Relaxed structures: Hf2Rh

Biaxial strain was applied to Hf2Rh in the (100) plane. Positive strain is tensile. The atoms and the rest of the lattice relaxed, so that the only stress is the imposed one.

Hf2Rh (I4/mcm), relaxed in PBEsol (GPAW):
{"group": "I4/mcm", "cell": {"a": 6.396, "c": 5.566}, "sites": [["Hf", "8h", 0.1675, 0.3325, 0.5], ["Rh", "4a", 0, 0, 0.25]]}

Hf2Rh (I4/mcm), -1% biaxial strain in the (100) plane, relaxed in r2SCAN (VASP):
{"group": "Ibam", "cell": {"a": 6.337, "b": 6.495, "c": 5.606}, "sites": [["Hf", "8j", 0.1699, 0.3294, 0], ["Rh", "4a", 0, 0, 0.25]]}

Hf2Rh (I4/mcm), -1% biaxial strain in the (100) plane, relaxed in PBEsol (GPAW):
{"group": "Ibam", "cell": {"a": 6.333, "b": 6.499, "c": 5.509}, "sites": [["Hf", "8j", 0.1647, 0.3336, 0], ["Rh", "4a", 0, 0, 0.25]]}

Hf2Rh (I4/mcm), +1% biaxial strain in the (100) plane, relaxed in r2SCAN (VASP):
{"group": "Ibam", "cell": {"a": 6.31, "b": 6.465, "c": 5.72}, "sites": [["Hf", "8j", 0.172, 0.3272, 0.5], ["Rh", "4a", 0, 0, 0.25]]}

Hf2Rh (I4/mcm), +1% biaxial strain in the (100) plane, relaxed in PBEsol (GPAW):
{"group": "Ibam", "cell": {"a": 6.297, "b": 6.46, "c": 5.62}, "sites": [["Hf", "8j", 0.168, 0.3305, 0.5], ["Rh", "4a", 0, 0, 0.25]]}

Hf2Rh (I4/mcm), +2% biaxial strain in the (100) plane, relaxed in r2SCAN (VASP):
{"group": "Ibam", "cell": {"a": 6.226, "b": 6.529, "c": 5.776}, "sites": [["Hf", "8j", 0.172, 0.3265, 0.5], ["Rh", "4a", 0, 0, 0.25]]}

Hf2Rh (I4/mcm), +2% biaxial strain in the (100) plane, relaxed in PBEsol (GPAW):
{"group": "Ibam", "cell": {"a": 6.208, "b": 6.524, "c": 5.676}, "sites": [["Hf", "8j", 0.168, 0.329, 0.5], ["Rh", "4a", 0, 0, 0.25]]}

Hf2Rh (I4/mcm), +2% biaxial strain in the (100) plane, other dimensions held, relaxed in r2SCAN (VASP):
{"group": "Ibam", "cell": {"a": 6.401, "b": 6.529, "c": 5.776}, "sites": [["Hf", "8j", 0.1741, 0.3254, 0.5], ["Rh", "4a", 0, 0, 0.25]]}

Hf2Rh (I4/mcm), +2% biaxial strain in the (100) plane, other dimensions held, relaxed in PBEsol (GPAW):
{"group": "Ibam", "cell": {"a": 6.396, "b": 6.524, "c": 5.676}, "sites": [["Hf", "8j", 0.1708, 0.3283, 0.5], ["Rh", "4a", 0, 0, 0.25]]}
